Orthorhombic TiTaCSi from first principles

This crystal was derived from TiVCSi (Pmm2; itself made from TiSi by substitution) by replacing V by Ta.

How was it computed?
Our DFT code relaxed the cell in r2SCAN, with our DFT code's soft PAW datasets, plane waves to 500 eV, Gaussian smearing of 0.1 eV. A copy was also relaxed with the hybrid HSE06 (our DFT code) and PBEsol (our DFT code).

Computing times, on virtual CPUs of a shared Intel Xeon server
Method | k-points | One run
r2SCAN (our DFT code) | 14×7×6 | 2.5 min on 1 CPU
r2SCAN (VASP) | 14×7×6 | not given
PBEsol (our DFT code) | 14×7×6 | 2 min on 1 CPU
r2SCAN+SOC (our DFT code) | 14×7×6 | 4.4 min on 2 CPUs
HSE06 (our DFT code) | 11×6×5 | 2.2 min on 4 CPUs
One run is the wall time to compute the 8-atom cell from scratch, at fixed geometry with those k-points, plus any analysis of its bands, orbitals and charges, which differs between methods.

The formation energy's elemental references include diamond-cubic C. HSE06 tends to make a metal's bands too wide and its moments too large, so a GGA is often nearer to measurement. The density of states is a broadened average over interpolated bands, and can be 20% or more from the value at the Fermi level itself.

Where are the atoms?
{"space_group": "Pmm2 (No. 25)", "abc_angstrom": [3.046, 5.749, 6.371], "angles": [90, 90, 90], "sites": [["C", "2g", 0, 0.2452, 0.6349], ["Si", "2h", 0.5, 0.2738, 0.1614], ["Ti", "1b", 0, 0.5, 0.8782], ["Ti", "1d", 0.5, 0.5, 0.5238], ["Ta", "1c", 0.5, 0, 0.507], ["Ta", "1a", 0, 0, 0.9045]]}

What is known of its stability?
At 0 K, PBEsol finds an imaginary vibration in a supercell of 160 atoms, which may only come from too few k-points.

What does the calculation predict?
Formation energy (eV/atom): r2SCAN gives −0.329, HSE06 gives −0.337, PBEsol gives −0.322
Volume per atom (Å³): r2SCAN gives 13.95, HSE06 gives 13.83, PBEsol gives 13.66
Bulk modulus (GPa): PBEsol gives 180
Density of states at E_F (states/eV per atom): r2SCAN gives 0.48, HSE06 gives 0.35, PBEsol gives 0.56
Shear modulus (GPa): PBEsol gives 76
Debye temperature from elasticity (K): PBEsol gives 426

It has no band gap in r2SCAN, and the states at the Fermi level are mainly Ti d and Ta d. It has none in HSE06 either. VdW-DF2 in the program VASP disagrees on the formation energy, giving −0.201 eV/atom.